Relaxed structures: HfNi2Ga

In HfNi2Ga, every Hf atom was replaced by Ti or Ta. Each began in the structure of HfNi2Ga, and the atoms and the lattice relaxed within its symmetry.

TaNi2Ga (Fm-3m), held on the lattice of HfNi2Ga, spin-polarized, relaxed in PBEsol (VASP):
{"group": "Fm-3m", "cell": {"a": 5.994}, "sites": [["Ga", "4a", 0, 0, 0], ["Ni", "8c", 0.25, 0.25, 0.25], ["Ta", "4b", 0, 0, 0.5]]}

TaNi2Ga (Fm-3m), held on the lattice of HfNi2Ga, spin-polarized, relaxed in LDA (GPAW):
{"group": "Fm-3m", "cell": {"a": 5.945}, "sites": [["Ga", "4a", 0, 0, 0], ["Ni", "8c", 0.25, 0.25, 0.25], ["Ta", "4b", 0, 0, 0.5]]}
